Relaxed structures: PtBi2

Biaxial strain was applied to PtBi2 in the (0001) plane. Positive strain is tensile. The atoms and the rest of the lattice relaxed, so that the only stress is the imposed one.

PtBi2 (P31m), relaxed in PBE:
{"group": "P31m", "cell": {"a": 6.689, "c": 6.309}, "sites": [["Bi", "1a", 0, 0, 0.3397], ["Bi", "2b", "1/3", "2/3", 0.2124], ["Bi", "3c", 0, 0.6089, 0.7315], ["Pt", "3c", 0, 0.2622, 0.9997]]}

PtBi2 (P31m), -1.2% biaxial strain in the (0001) plane, relaxed in PBE:
{"group": "P31m", "cell": {"a": 6.609, "c": 6.399}, "sites": [["Bi", "1a", 0, 0, 0.3401], ["Bi", "2b", "1/3", "2/3", 0.2125], ["Bi", "3c", 0, 0.6076, 0.731], ["Pt", "3c", 0, 0.261, 0.0001]]}

PtBi2 (P31m), +1.2% biaxial strain in the (0001) plane, relaxed in PBE:
{"group": "P31m", "cell": {"a": 6.769, "c": 6.224}, "sites": [["Bi", "1a", 0, 0, 0.3385], ["Bi", "2b", "1/3", "2/3", 0.2126], ["Bi", "3c", 0, 0.6106, 0.7323], ["Pt", "3c", 0, 0.2642, 0.9992]]}

PtBi2 (P31m), +2.4% biaxial strain in the (0001) plane, relaxed in PBE:
{"group": "P31m", "cell": {"a": 6.85, "c": 6.133}, "sites": [["Bi", "1a", 0, 0, 0.3354], ["Bi", "2b", "1/3", "2/3", 0.2142], ["Bi", "3c", 0, 0.6137, 0.7329], ["Pt", "3c", 0, 0.2681, 0.9986]]}

PtBi2 (P31m), +2.4% biaxial strain in the (0001) plane, other dimensions held, relaxed in PBE:
{"group": "P31m", "cell": {"a": 6.85, "c": 6.308}, "sites": [["Bi", "1a", 0, 0, 0.3285], ["Bi", "2b", "1/3", "2/3", 0.2076], ["Bi", "3c", 0, 0.6133, 0.7392], ["Pt", "3c", 0, 0.2674, 0.999]]}
